Computed properties of SrHgAs (P-6m2)

SrHgAs was derived from SrAuAs (P-6m2) by replacing Au by Hg.

Method
r2SCAN: meta-GGA DFT (our DFT code), gave the structure
HSE06: hybrid DFT (our DFT code), relaxed for itself
PBEsol: plane-wave DFT (our DFT code), relaxed for itself
RPA@r2SCAN: random-phase approximation (VASP), at the r2SCAN geometry

Computing times, on virtual CPUs of a shared AMD EPYC server
Method | k-points | One run
r2SCAN (our DFT code) | 10×10×9 | 34 s on 1 CPU
r2SCAN (GPAW) | 10×10×9 | not given
PBEsol (our DFT code) | 10×10×9 | 23 s on 1 CPU
revTPSS (VASP) | 10×10×9 | not given
TM (VASP) | 10×10×9 | not given
HSE06 (our DFT code) | 8×8×7 | 33 s on 4 CPUs
RPA@r2SCAN (VASP) | n/a | not given
One run is the wall time to compute the 3-atom cell from scratch, at fixed geometry with those k-points, plus any analysis of its bands, orbitals and charges, which differs between methods. The RPA's time for a cell covers about twenty starts of its program, on the primitive cell and several k-meshes, which count as one run.

A machine-learned potential finds that this structure, once disturbed, distorts and gains at least 64 meV per atom. The RPA's numerical error is about 5 meV per atom in a crystal with a clear gap and 15 in one without, or at times three times that, so it doesn't resolve smaller differences. The Fermi velocity is from interpolated bands, which at times puts it 10 to 20% too low. HSE06 tends to make a metal's bands too wide and its moments too large, so a GGA is often nearer to measurement. The density of states is a broadened average over interpolated bands, and can be 20% or more from the value at the Fermi level itself.

Structure
data_SrHgAs
_symmetry_space_group_name_H-M 'P-6m2'
_symmetry_Int_Tables_number 187
_cell_length_a 4.658
_cell_length_b 4.658
_cell_length_c 4.395
_cell_angle_alpha 90
_cell_angle_beta 90
_cell_angle_gamma 120
loop_
_atom_site_label
_atom_site_fract_x
_atom_site_fract_y
_atom_site_fract_z
As1 0.6667 0.3333 0.5
Sr1 0 0 0
Hg1 0.3333 0.6667 0.5

Properties
Property | Method and value
Formation energy (eV/atom) | r2SCAN gives −0.683, HSE06 gives −0.634, PBEsol gives −0.621, RPA@r2SCAN gives −0.604
Volume per atom (Å³) | r2SCAN gives 27.53, HSE06 gives 27.62, PBEsol gives 26.56
Density of states at E_F (states/eV per atom) | r2SCAN gives 0.66, HSE06 gives 0.58, PBEsol gives 0.66
Highest phonon at Γ (cm⁻¹) | PBEsol gives 157
Mean Fermi velocity (10⁵ m/s) | r2SCAN gives 4.8, HSE06 gives 5.5, PBEsol gives 4.8

It has no band gap in r2SCAN. It has none in HSE06 either.

Stability
At 0 K, r2SCAN finds it unstable against strain.